Relaxed structures: YAgTe2

In YAgTe2, every Y atom was replaced by Al, Ga or In. Each began in the structure of YAgTe2, and the atoms and the lattice relaxed within its symmetry.

YAgTe2 (P-421m), relaxed in PBE (VASP):
{"group": "P-42_1m", "cell": {"a": 7.11, "c": 4.741}, "sites": [["Ag", "2a", 0, 0, 0], ["Te", "4e", 0.2016, 0.7016, 0.711], ["Y", "2c", 0, 0.5, 0.1935]]}

YAgTe2 (P-421m), relaxed in LDA (CP2K):
{"group": "P-42_1m", "cell": {"a": 6.856, "c": 4.683}, "sites": [["Ag", "2a", 0, 0, 0], ["Te", "4e", 0.2021, 0.7021, 0.6985], ["Y", "2c", 0, 0.5, 0.179]]}

AlAgTe2 (P-421m), unstable to distortion according to a learned potential, relaxed in PBE (VASP):
{"group": "P-42_1m", "cell": {"a": 7.157, "c": 4.109}, "sites": [["Ag", "2a", 0, 0, 0], ["Al", "2c", 0, 0.5, 0.2279], ["Te", "4e", 0.1874, 0.6874, 0.7296]]}

AlAgTe2 (P-421m), unstable to distortion according to a learned potential, relaxed in LDA (CP2K):
{"group": "P-42_1m", "cell": {"a": 6.968, "c": 4.049}, "sites": [["Ag", "2a", 0, 0, 0], ["Al", "2c", 0, 0.5, 0.2202], ["Te", "4e", 0.1903, 0.6903, 0.7216]]}

GaAgTe2 (P-421m), unstable to distortion according to a learned potential, relaxed in r2SCAN (VASP):
{"group": "P-42_1m", "cell": {"a": 7.211, "c": 4.067}, "sites": [["Ag", "2a", 0, 0, 0], ["Ga", "2c", 0, 0.5, 0.2431], ["Te", "4e", 0.1896, 0.6896, 0.7423]]}

GaAgTe2 (P-421m), unstable to distortion according to a learned potential, relaxed in PBE (VASP):
{"group": "P-42_1m", "cell": {"a": 7.237, "c": 4.118}, "sites": [["Ag", "2a", 0, 0, 0], ["Ga", "2c", 0, 0.5, 0.2463], ["Te", "4e", 0.1928, 0.6928, 0.7446]]}

GaAgTe2 (P-421m), unstable to distortion according to a learned potential, relaxed in LDA (CP2K):
{"group": "P-42_1m", "cell": {"a": 7.068, "c": 4.002}, "sites": [["Ag", "2a", 0, 0, 0], ["Ga", "2c", 0, 0.5, 0.2406], ["Te", "4e", 0.197, 0.697, 0.737]]}

InAgTe2 (P-421m), relaxed in LDA (CP2K):
{"group": "P-42_1m", "cell": {"a": 7.146, "c": 4.325}, "sites": [["Ag", "2a", 0, 0, 0], ["In", "2c", 0, 0.5, 0.2574], ["Te", "4e", 0.1997, 0.6997, 0.7482]]}

InAgTe2 (P-421m), held on the lattice of YAgTe2, relaxed in r2SCAN (VASP):
{"group": "P-42_1m", "cell": {"a": 7.159, "c": 4.671}, "sites": [["Ag", "2a", 0, 0, 0], ["In", "2c", 0, 0.5, 0.2729], ["Te", "4e", 0.1977, 0.6977, 0.7512]]}

InAgTe2 (P-421m), held on the lattice of YAgTe2, relaxed in PBE (VASP):
{"group": "P-42_1m", "cell": {"a": 7.109, "c": 4.742}, "sites": [["Ag", "2a", 0, 0, 0], ["In", "2c", 0, 0.5, 0.2737], ["Te", "4e", 0.1987, 0.6987, 0.7498]]}

InAgTe2 (P-421m), held on the lattice of YAgTe2, relaxed in LDA (CP2K):
{"group": "P-42_1m", "cell": {"a": 6.856, "c": 4.684}, "sites": [["Ag", "2a", 0, 0, 0], ["In", "2c", 0, 0.5, 0.2399], ["Te", "4e", 0.1975, 0.6975, 0.7312]]}
